Relaxed structures: Hf3Ta2NbC6

In Hf3Ta2NbC6, one Hf atom in 9 (site 2 of 3) was replaced by Sc, Ti or Zr. All runs used one cell of 36 atoms, in which the atoms and the lattice relaxed.

Hf3Ta2NbC6 (P3m1), relaxed in r2SCAN:
{"group": "P3m1", "cell": {"a": 3.217, "c": 15.764}, "sites": [["C", "1a", 0, 0, 0.2446], ["C", "1a", 0, 0, 0.7518], ["C", "1b", "1/3", "2/3", 0.0842], ["C", "1b", "1/3", "2/3", 0.5798], ["C", "1c", "2/3", "1/3", 0.4165], ["C", "1c", "2/3", "1/3", 0.9235], ["Hf", "1b", "1/3", "2/3", 0.3321], ["Hf", "1b", "1/3", "2/3", 0.8359], ["Hf", "1c", "2/3", "1/3", 0.665], ["Nb", "1a", 0, 0, 0.4986], ["Ta", "1a", 0, 0, 0.0043], ["Ta", "1c", "2/3", "1/3", 0.1637]]}

Hf3Ta2NbC6 (P3m1), relaxed in PBEsol:
{"group": "P3m1", "cell": {"a": 3.196, "c": 15.673}, "sites": [["C", "1a", 0, 0, 0.2449], ["C", "1a", 0, 0, 0.7514], ["C", "1b", "1/3", "2/3", 0.0842], ["C", "1b", "1/3", "2/3", 0.5795], ["C", "1c", "2/3", "1/3", 0.417], ["C", "1c", "2/3", "1/3", 0.9234], ["Hf", "1b", "1/3", "2/3", 0.3321], ["Hf", "1b", "1/3", "2/3", 0.8358], ["Hf", "1c", "2/3", "1/3", 0.665], ["Nb", "1a", 0, 0, 0.4986], ["Ta", "1a", 0, 0, 0.0041], ["Ta", "1c", "2/3", "1/3", 0.1642]]}

Hf3Ta2NbC6 (P3m1), relaxed in r2SCAN+SOC:
{"group": "P3m1", "cell": {"a": 3.215, "c": 15.756}, "sites": [["C", "1a", 0, 0, 0.2446], ["C", "1a", 0, 0, 0.7518], ["C", "1b", "1/3", "2/3", 0.4164], ["C", "1b", "1/3", "2/3", 0.9235], ["C", "1c", "2/3", "1/3", 0.0842], ["C", "1c", "2/3", "1/3", 0.5799], ["Hf", "1b", "1/3", "2/3", 0.6651], ["Hf", "1c", "2/3", "1/3", 0.332], ["Hf", "1c", "2/3", "1/3", 0.8359], ["Nb", "1a", 0, 0, 0.4986], ["Ta", "1a", 0, 0, 0.0043], ["Ta", "1b", "1/3", "2/3", 0.1638]]}

Hf3Ta2NbC6 (P3m1), relaxed in HSE06:
{"group": "P3m1", "cell": {"a": 3.21, "c": 15.73}, "sites": [["C", "1a", 0, 0, 0.2445], ["C", "1a", 0, 0, 0.7516], ["C", "1b", "1/3", "2/3", 0.0843], ["C", "1b", "1/3", "2/3", 0.579], ["C", "1c", "2/3", "1/3", 0.417], ["C", "1c", "2/3", "1/3", 0.9239], ["Hf", "1b", "1/3", "2/3", 0.3323], ["Hf", "1b", "1/3", "2/3", 0.8358], ["Hf", "1c", "2/3", "1/3", 0.6647], ["Nb", "1a", 0, 0, 0.4986], ["Ta", "1a", 0, 0, 0.0045], ["Ta", "1c", "2/3", "1/3", 0.1638]]}

Hf3Ta2NbC6 (P3m1), relaxed in HSEsol:
{"group": "P3m1", "cell": {"a": 3.192, "c": 15.646}, "sites": [["C", "1a", 0, 0, 0.2446], ["C", "1a", 0, 0, 0.7516], ["C", "1b", "1/3", "2/3", 0.0843], ["C", "1b", "1/3", "2/3", 0.5791], ["C", "1c", "2/3", "1/3", 0.417], ["C", "1c", "2/3", "1/3", 0.9237], ["Hf", "1b", "1/3", "2/3", 0.3322], ["Hf", "1b", "1/3", "2/3", 0.8358], ["Hf", "1c", "2/3", "1/3", 0.6648], ["Nb", "1a", 0, 0, 0.4986], ["Ta", "1a", 0, 0, 0.0044], ["Ta", "1c", "2/3", "1/3", 0.1638]]}

Sc substituting for Hf (site 2 of 3) in Hf3Ta2NbC6 (P3m1), 1 in 9, relaxed in r2SCAN:
{"group": "P31m", "cell": {"a": 5.569, "c": 15.772}, "sites": [["C", "1a", 0, 0, 0.4165], ["C", "1a", 0, 0, 0.9238], ["C", "2b", "1/3", "2/3", 0.4166], ["C", "2b", "1/3", "2/3", 0.924], ["C", "3c", 0, 0.3331, 0.0841], ["C", "3c", 0, 0.335, 0.5789], ["C", "3c", 0, 0.6635, 0.7525], ["C", "3c", 0, 0.6668, 0.2447], ["Hf", "2b", "1/3", "2/3", 0.6656], ["Hf", "3c", 0, 0.3322, 0.835], ["Hf", "3c", 0, 0.3335, 0.3317], ["Nb", "3c", 0, 0.6683, 0.4989], ["Sc", "1a", 0, 0, 0.6654], ["Ta", "1a", 0, 0, 0.164], ["Ta", "2b", "1/3", "2/3", 0.1639], ["Ta", "3c", 0, 0.6665, 0.0043]]}

Sc substituting for Hf (site 2 of 3) in Hf3Ta2NbC6 (P3m1), 1 in 9, relaxed in PBEsol:
{"group": "P31m", "cell": {"a": 5.533, "c": 15.673}, "sites": [["C", "1a", 0, 0, 0.417], ["C", "1a", 0, 0, 0.9235], ["C", "2b", "1/3", "2/3", 0.4171], ["C", "2b", "1/3", "2/3", 0.9236], ["C", "3c", 0, 0.3332, 0.084], ["C", "3c", 0, 0.3344, 0.5789], ["C", "3c", 0, 0.6642, 0.752], ["C", "3c", 0, 0.6668, 0.245], ["Hf", "2b", "1/3", "2/3", 0.6654], ["Hf", "3c", 0, 0.3323, 0.835], ["Hf", "3c", 0, 0.3334, 0.3319], ["Nb", "3c", 0, 0.6682, 0.4989], ["Sc", "1a", 0, 0, 0.6652], ["Ta", "1a", 0, 0, 0.1643], ["Ta", "2b", "1/3", "2/3", 0.1643], ["Ta", "3c", 0, 0.6665, 0.0041]]}

Sc substituting for Hf (site 2 of 3) in Hf3Ta2NbC6 (P3m1), 1 in 9, relaxed in r2SCAN+SOC:
{"group": "P31m", "cell": {"a": 5.567, "c": 15.764}, "sites": [["C", "1a", 0, 0, 0.4164], ["C", "1a", 0, 0, 0.9238], ["C", "2b", "1/3", "2/3", 0.4165], ["C", "2b", "1/3", "2/3", 0.924], ["C", "3c", 0, 0.3331, 0.084], ["C", "3c", 0, 0.3351, 0.579], ["C", "3c", 0, 0.6635, 0.7525], ["C", "3c", 0, 0.6668, 0.2447], ["Hf", "2b", "1/3", "2/3", 0.6656], ["Hf", "3c", 0, 0.3322, 0.835], ["Hf", "3c", 0, 0.3335, 0.3317], ["Nb", "3c", 0, 0.6683, 0.4989], ["Sc", "1a", 0, 0, 0.6654], ["Ta", "1a", 0, 0, 0.164], ["Ta", "2b", "1/3", "2/3", 0.1639], ["Ta", "3c", 0, 0.6665, 0.0043]]}

Sc substituting for Hf (site 2 of 3) in Hf3Ta2NbC6 (P3m1), 1 in 9, relaxed in HSE06:
{"group": "P31m", "cell": {"a": 5.556, "c": 15.74}, "sites": [["C", "1a", 0, 0, 0.4171], ["C", "1a", 0, 0, 0.9241], ["C", "2b", "1/3", "2/3", 0.4171], ["C", "2b", "1/3", "2/3", 0.9243], ["C", "3c", 0, 0.3331, 0.0842], ["C", "3c", 0, 0.3345, 0.5782], ["C", "3c", 0, 0.6639, 0.7522], ["C", "3c", 0, 0.6669, 0.2446], ["Hf", "2b", "1/3", "2/3", 0.6653], ["Hf", "3c", 0, 0.3323, 0.835], ["Hf", "3c", 0, 0.3335, 0.3319], ["Nb", "3c", 0, 0.6683, 0.4988], ["Sc", "1a", 0, 0, 0.6652], ["Ta", "1a", 0, 0, 0.164], ["Ta", "2b", "1/3", "2/3", 0.1639], ["Ta", "3c", 0, 0.6665, 0.0045]]}

Ti substituting for Hf (site 2 of 3) in Hf3Ta2NbC6 (P3m1), 1 in 9, relaxed in r2SCAN:
{"group": "P31m", "cell": {"a": 5.554, "c": 15.712}, "sites": [["C", "1a", 0, 0, 0.4181], ["C", "1a", 0, 0, 0.9221], ["C", "2b", "1/3", "2/3", 0.4176], ["C", "2b", "1/3", "2/3", 0.9225], ["C", "3c", 0, 0.3275, 0.5819], ["C", "3c", 0, 0.3333, 0.0837], ["C", "3c", 0, 0.6666, 0.2451], ["C", "3c", 0, 0.6711, 0.7498], ["Hf", "2b", "1/3", "2/3", 0.6649], ["Hf", "3c", 0, 0.3329, 0.8339], ["Hf", "3c", 0, 0.3334, 0.3329], ["Nb", "3c", 0, 0.6681, 0.5006], ["Ta", "1a", 0, 0, 0.1638], ["Ta", "2b", "1/3", "2/3", 0.1638], ["Ta", "3c", 0, 0.6665, 0.0035], ["Ti", "1a", 0, 0, 0.6647]]}

Ti substituting for Hf (site 2 of 3) in Hf3Ta2NbC6 (P3m1), 1 in 9, relaxed in PBEsol:
{"group": "P31m", "cell": {"a": 5.517, "c": 15.621}, "sites": [["C", "1a", 0, 0, 0.4186], ["C", "1a", 0, 0, 0.9218], ["C", "2b", "1/3", "2/3", 0.4182], ["C", "2b", "1/3", "2/3", 0.9222], ["C", "3c", 0, 0.3273, 0.5817], ["C", "3c", 0, 0.3334, 0.0837], ["C", "3c", 0, 0.6666, 0.2454], ["C", "3c", 0, 0.6718, 0.7493], ["Hf", "2b", "1/3", "2/3", 0.6649], ["Hf", "3c", 0, 0.3332, 0.8338], ["Hf", "3c", 0, 0.3333, 0.3329], ["Nb", "3c", 0, 0.6677, 0.5005], ["Ta", "1a", 0, 0, 0.1641], ["Ta", "2b", "1/3", "2/3", 0.1642], ["Ta", "3c", 0, 0.6666, 0.0032], ["Ti", "1a", 0, 0, 0.6648]]}

Ti substituting for Hf (site 2 of 3) in Hf3Ta2NbC6 (P3m1), 1 in 9, relaxed in r2SCAN+SOC:
{"group": "P31m", "cell": {"a": 5.551, "c": 15.705}, "sites": [["C", "1a", 0, 0, 0.4181], ["C", "1a", 0, 0, 0.922], ["C", "2b", "1/3", "2/3", 0.4176], ["C", "2b", "1/3", "2/3", 0.9224], ["C", "3c", 0, 0.3276, 0.5819], ["C", "3c", 0, 0.3333, 0.0837], ["C", "3c", 0, 0.6666, 0.2451], ["C", "3c", 0, 0.6711, 0.7498], ["Hf", "2b", "1/3", "2/3", 0.665], ["Hf", "3c", 0, 0.3329, 0.8339], ["Hf", "3c", 0, 0.3334, 0.3328], ["Nb", "3c", 0, 0.6681, 0.5005], ["Ta", "1a", 0, 0, 0.1638], ["Ta", "2b", "1/3", "2/3", 0.1638], ["Ta", "3c", 0, 0.6665, 0.0035], ["Ti", "1a", 0, 0, 0.6648]]}

Ti substituting for Hf (site 2 of 3) in Hf3Ta2NbC6 (P3m1), 1 in 9, relaxed in HSE06:
{"group": "P31m", "cell": {"a": 5.54, "c": 15.674}, "sites": [["C", "1a", 0, 0, 0.4187], ["C", "1a", 0, 0, 0.9223], ["C", "2b", "1/3", "2/3", 0.4183], ["C", "2b", "1/3", "2/3", 0.9226], ["C", "3c", 0, 0.3263, 0.5814], ["C", "3c", 0, 0.3333, 0.0838], ["C", "3c", 0, 0.6666, 0.245], ["C", "3c", 0, 0.6723, 0.7493], ["Hf", "2b", "1/3", "2/3", 0.6645], ["Hf", "3c", 0, 0.3331, 0.8338], ["Hf", "3c", 0, 0.3334, 0.3332], ["Nb", "3c", 0, 0.6682, 0.5005], ["Ta", "1a", 0, 0, 0.1638], ["Ta", "2b", "1/3", "2/3", 0.1638], ["Ta", "3c", 0, 0.6665, 0.0036], ["Ti", "1a", 0, 0, 0.6646]]}

Zr substituting for Hf (site 2 of 3) in Hf3Ta2NbC6 (P3m1), 1 in 9, relaxed in r2SCAN:
{"group": "P31m", "cell": {"a": 5.577, "c": 15.778}, "sites": [["C", "1a", 0, 0, 0.4161], ["C", "1a", 0, 0, 0.9239], ["C", "2b", "1/3", "2/3", 0.4161], ["C", "2b", "1/3", "2/3", 0.9239], ["C", "3c", 0, 0.3333, 0.0843], ["C", "3c", 0, 0.3357, 0.579], ["C", "3c", 0, 0.6648, 0.7525], ["C", "3c", 0, 0.6667, 0.2445], ["Hf", "2b", "1/3", "2/3", 0.6651], ["Hf", "3c", 0, 0.3331, 0.8362], ["Hf", "3c", 0, 0.3334, 0.3318], ["Nb", "3c", 0, 0.6664, 0.4983], ["Ta", "1a", 0, 0, 0.1638], ["Ta", "2b", "1/3", "2/3", 0.1637], ["Ta", "3c", 0, 0.6666, 0.0046], ["Zr", "1a", 0, 0, 0.6647]]}

Zr substituting for Hf (site 2 of 3) in Hf3Ta2NbC6 (P3m1), 1 in 9, relaxed in PBEsol:
{"group": "P31m", "cell": {"a": 5.539, "c": 15.687}, "sites": [["C", "1a", 0, 0, 0.4166], ["C", "1a", 0, 0, 0.9237], ["C", "2b", "1/3", "2/3", 0.4166], ["C", "2b", "1/3", "2/3", 0.9237], ["C", "3c", 0, 0.3333, 0.0843], ["C", "3c", 0, 0.3354, 0.5788], ["C", "3c", 0, 0.665, 0.7521], ["C", "3c", 0, 0.6667, 0.2448], ["Hf", "2b", "1/3", "2/3", 0.6651], ["Hf", "3c", 0, 0.3331, 0.8362], ["Hf", "3c", 0, 0.3334, 0.3319], ["Nb", "3c", 0, 0.6666, 0.4982], ["Ta", "1a", 0, 0, 0.1642], ["Ta", "2b", "1/3", "2/3", 0.1641], ["Ta", "3c", 0, 0.6666, 0.0043], ["Zr", "1a", 0, 0, 0.6648]]}

Zr substituting for Hf (site 2 of 3) in Hf3Ta2NbC6 (P3m1), 1 in 9, relaxed in r2SCAN+SOC:
{"group": "P31m", "cell": {"a": 5.574, "c": 15.771}, "sites": [["C", "1a", 0, 0, 0.416], ["C", "1a", 0, 0, 0.9239], ["C", "2b", "1/3", "2/3", 0.4161], ["C", "2b", "1/3", "2/3", 0.9239], ["C", "3c", 0, 0.3333, 0.0843], ["C", "3c", 0, 0.3358, 0.5791], ["C", "3c", 0, 0.6647, 0.7525], ["C", "3c", 0, 0.6667, 0.2445], ["Hf", "2b", "1/3", "2/3", 0.6652], ["Hf", "3c", 0, 0.3331, 0.8363], ["Hf", "3c", 0, 0.3334, 0.3318], ["Nb", "3c", 0, 0.6664, 0.4983], ["Ta", "1a", 0, 0, 0.1638], ["Ta", "2b", "1/3", "2/3", 0.1638], ["Ta", "3c", 0, 0.6666, 0.0045], ["Zr", "1a", 0, 0, 0.6648]]}

Zr substituting for Hf (site 2 of 3) in Hf3Ta2NbC6 (P3m1), 1 in 9, relaxed in HSE06:
{"group": "P31m", "cell": {"a": 5.563, "c": 15.74}, "sites": [["C", "1a", 0, 0, 0.4167], ["C", "1a", 0, 0, 0.9241], ["C", "2b", "1/3", "2/3", 0.4168], ["C", "2b", "1/3", "2/3", 0.9241], ["C", "3c", 0, 0.3333, 0.0844], ["C", "3c", 0, 0.335, 0.5785], ["C", "3c", 0, 0.6654, 0.7521], ["C", "3c", 0, 0.6667, 0.2444], ["Hf", "2b", "1/3", "2/3", 0.6648], ["Hf", "3c", 0, 0.3331, 0.8361], ["Hf", "3c", 0, 0.3334, 0.3321], ["Nb", "3c", 0, 0.6665, 0.4984], ["Ta", "1a", 0, 0, 0.1638], ["Ta", "2b", "1/3", "2/3", 0.1638], ["Ta", "3c", 0, 0.6666, 0.0047], ["Zr", "1a", 0, 0, 0.6644]]}

Zr substituting for Hf (site 2 of 3) in Hf3Ta2NbC6 (P3m1), 1 in 9, relaxed in HSEsol:
{"group": "P31m", "cell": {"a": 5.532, "c": 15.656}, "sites": [["C", "1a", 0, 0, 0.4167], ["C", "1a", 0, 0, 0.924], ["C", "2b", "1/3", "2/3", 0.4168], ["C", "2b", "1/3", "2/3", 0.924], ["C", "3c", 0, 0.3333, 0.0844], ["C", "3c", 0, 0.3351, 0.5785], ["C", "3c", 0, 0.6653, 0.7521], ["C", "3c", 0, 0.6667, 0.2445], ["Hf", "2b", "1/3", "2/3", 0.6648], ["Hf", "3c", 0, 0.3331, 0.8361], ["Hf", "3c", 0, 0.3334, 0.332], ["Nb", "3c", 0, 0.6665, 0.4983], ["Ta", "1a", 0, 0, 0.1638], ["Ta", "2b", "1/3", "2/3", 0.1638], ["Ta", "3c", 0, 0.6666, 0.0046], ["Zr", "1a", 0, 0, 0.6645]]}
